Relaxed structures: Rb2TlBiCl6

In Rb2TlBiCl6, every Bi atom was replaced by Sc or Sb. Each began in the structure of Rb2TlBiCl6, and the atoms and the lattice relaxed within its symmetry.

Rb2TlBiCl6 (Fm-3m), unstable to distortion according to a learned potential, relaxed in PBE (CP2K):
{"group": "Fm-3m", "cell": {"a": 11.545}, "sites": [["Bi", "4a", 0, 0, 0], ["Cl", "24e", 0, 0, 0.2365], ["Rb", "8c", 0.25, 0.25, 0.25], ["Tl", "4b", 0, 0, 0.5]]}

Rb2TlScCl6 (Fm-3m), unstable to distortion according to a learned potential, relaxed in PBE (CP2K):
{"group": "Fm-3m", "cell": {"a": 11.124}, "sites": [["Cl", "24e", 0, 0, 0.2244], ["Rb", "8c", 0.25, 0.25, 0.25], ["Sc", "4a", 0, 0, 0], ["Tl", "4b", 0, 0, 0.5]]}

Rb2TlSbCl6 (Fm-3m), unstable to distortion according to a learned potential, relaxed in PBEsol (VASP):
{"group": "Fm-3m", "cell": {"a": 11.133}, "sites": [["Cl", "24e", 0, 0, 0.2358], ["Rb", "8c", 0.25, 0.25, 0.25], ["Sb", "4a", 0, 0, 0], ["Tl", "4b", 0, 0, 0.5]]}

Rb2TlSbCl6 (Fm-3m), unstable to distortion according to a learned potential, relaxed in PBE (CP2K):
{"group": "Fm-3m", "cell": {"a": 11.418}, "sites": [["Cl", "24e", 0, 0, 0.2344], ["Rb", "8c", 0.25, 0.25, 0.25], ["Sb", "4a", 0, 0, 0], ["Tl", "4b", 0, 0, 0.5]]}
